Relaxed structures: CdSn2ZnO4

In CdSn2ZnO4, every Sn atom was replaced by Cu, Ge or Pb. Each began in the structure of CdSn2ZnO4, and the atoms and the lattice relaxed within its symmetry.

CdSn2ZnO4 (Imm2), unstable to distortion according to a learned potential, relaxed in r2SCAN+rVV10 (VASP):
{"group": "Imm2", "cell": {"a": 5.433, "b": 5.601, "c": 8.616}, "sites": [["Cd", "2a", 0, 0, 0.3512], ["O", "8e", 0.2442, 0.2362, 0.7403], ["Sn", "2a", 0, 0, 0.8705], ["Sn", "2b", 0, 0.5, 0.1194], ["Zn", "2b", 0, 0.5, 0.6978]]}

CdCu2ZnO4 (Imm2), unstable to distortion according to a learned potential, relaxed in rev-vdW-DF2 (VASP):
{"group": "Imm2", "cell": {"a": 5.58, "b": 5.6, "c": 6.669}, "sites": [["Cd", "2a", 0, 0, 0.6155], ["Cu", "2a", 0, 0, 0.2184], ["Cu", "2b", 0, 0.5, 0.793], ["O", "8e", 0.241, 0.2383, 0.2653], ["Zn", "2b", 0, 0.5, 0.3119]]}

CdGe2ZnO4 (Imm2), unstable to distortion according to a learned potential, relaxed in rev-vdW-DF2 (VASP):
{"group": "Imm2", "cell": {"a": 5.261, "b": 5.504, "c": 7.904}, "sites": [["Cd", "2a", 0, 0, 0.6257], ["Ge", "2a", 0, 0, 0.1365], ["Ge", "2b", 0, 0.5, 0.876], ["O", "8e", 0.2461, 0.2272, 0.2615], ["Zn", "2b", 0, 0.5, 0.3157]]}

CdPb2ZnO4 (Imm2), unstable to distortion according to a learned potential, relaxed in rev-vdW-DF2 (VASP):
{"group": "Imm2", "cell": {"a": 5.797, "b": 5.844, "c": 8.763}, "sites": [["Cd", "2a", 0, 0, 0.3223], ["O", "8e", 0.2385, 0.2491, 0.7431], ["Pb", "2a", 0, 0, 0.8795], ["Pb", "2b", 0, 0.5, 0.1169], ["Zn", "2b", 0, 0.5, 0.7088]]}

CdGe2ZnO4 (Imm2), held on the lattice of CdSn2ZnO4, relaxed in r2SCAN+rVV10 (VASP):
{"group": "Imm2", "cell": {"a": 5.433, "b": 5.601, "c": 8.615}, "sites": [["Cd", "2a", 0, 0, 0.3439], ["Ge", "2a", 0, 0, 0.8506], ["Ge", "2b", 0, 0.5, 0.1378], ["O", "8e", 0.243, 0.2266, 0.7412], ["Zn", "2b", 0, 0.5, 0.7028]]}

CdGe2ZnO4 (Imm2), held on the lattice of CdSn2ZnO4, relaxed in rev-vdW-DF2 (VASP):
{"group": "Imm2", "cell": {"a": 5.514, "b": 5.655, "c": 8.774}, "sites": [["Cd", "2a", 0, 0, 0.3383], ["Ge", "2a", 0, 0, 0.8515], ["Ge", "2b", 0, 0.5, 0.1387], ["O", "8e", 0.2419, 0.2287, 0.7424], ["Zn", "2b", 0, 0.5, 0.7018]]}
